Relaxed structures: Hf2Zr3O10

In Hf2Zr3O10, every O atom was replaced by S or Se. Each began in the structure of Hf2Zr3O10, and the atoms and the lattice relaxed within its symmetry.

Hf2Zr3S10 (R-3m), unstable to distortion according to a learned potential, relaxed in PBE (VASP):
{"group": "R-3m", "cell": {"a": 4.413, "c": 54.164}, "sites": [["Hf", "6c", 0, 0, 0.1996], ["S", "6c", 0, 0, 0.0503], ["S", "6c", 0, 0, 0.15], ["S", "6c", 0, 0, 0.249], ["S", "6c", 0, 0, 0.3503], ["S", "6c", 0, 0, 0.4509], ["Zr", "3a", 0, 0, 0], ["Zr", "6c", 0, 0, 0.4006]]}
